Relaxed structures: TiNb2TaSi4

A uniaxial stress strained TiNb2TaSi4 along [100]. Positive strain is tensile. Indices refer to the conventional cell of the ordered crystal (Pmm2). The atoms and the rest of the lattice relaxed, so that the only stress is the imposed one.

TiNb2TaSi4 (Pmm2), -2% uniaxial strain along [100], relaxed in PBEsol (VASP):
{"group": "Pmm2", "cell": {"a": 3.284, "b": 7.913, "c": 4.714}, "sites": [["Nb", "1b", 0, 0.5, 0.9969], ["Nb", "1c", 0.5, 0, 0.4954], ["Si", "2g", 0, 0.2536, 0.5973], ["Si", "2h", 0.5, 0.2523, 0.1138], ["Ta", "1a", 0, 0, 0.9926], ["Ti", "1d", 0.5, 0.5, 0.499]]}

TiNb2TaSi4 (Pmm2), -1% uniaxial strain along [100], relaxed in PBEsol (VASP):
{"group": "Pmm2", "cell": {"a": 3.317, "b": 7.857, "c": 4.7}, "sites": [["Nb", "1b", 0, 0.5, 0.0004], ["Nb", "1c", 0.5, 0, 0.4987], ["Si", "2g", 0, 0.2539, 0.5936], ["Si", "2h", 0.5, 0.2521, 0.1109], ["Ta", "1a", 0, 0, 0.9957], ["Ti", "1d", 0.5, 0.5, 0.5021]]}

TiNb2TaSi4 (Pmm2), +1% uniaxial strain along [100], relaxed in PBEsol (VASP):
{"group": "Pmm2", "cell": {"a": 3.384, "b": 7.737, "c": 4.678}, "sites": [["Nb", "1b", 0, 0.5, 0.0074], ["Nb", "1c", 0.5, 0, 0.5058], ["Si", "2g", 0, 0.2546, 0.5856], ["Si", "2h", 0.5, 0.2517, 0.1051], ["Ta", "1a", 0, 0, 0.0022], ["Ti", "1d", 0.5, 0.5, 0.5093]]}

TiNb2TaSi4 (Pmm2), +2% uniaxial strain along [100], relaxed in PBEsol (VASP):
{"group": "Pmm2", "cell": {"a": 3.418, "b": 7.682, "c": 4.655}, "sites": [["Nb", "1b", 0, 0.5, 0.0123], ["Nb", "1c", 0.5, 0, 0.5107], ["Si", "2g", 0, 0.2551, 0.5803], ["Si", "2h", 0.5, 0.2515, 0.1006], ["Ta", "1a", 0, 0, 0.007], ["Ti", "1d", 0.5, 0.5, 0.5142]]}

TiNb2TaSi4 (Pmm2), +2% uniaxial strain along [100], other dimensions held, relaxed in PBEsol (VASP):
{"group": "Pmm2", "cell": {"a": 3.418, "b": 7.796, "c": 4.688}, "sites": [["Nb", "1b", 0, 0.5, 0.0079], ["Nb", "1c", 0.5, 0, 0.5058], ["Si", "2g", 0, 0.2544, 0.5856], ["Si", "2h", 0.5, 0.2516, 0.1045], ["Ta", "1a", 0, 0, 0.0025], ["Ti", "1d", 0.5, 0.5, 0.5095]]}
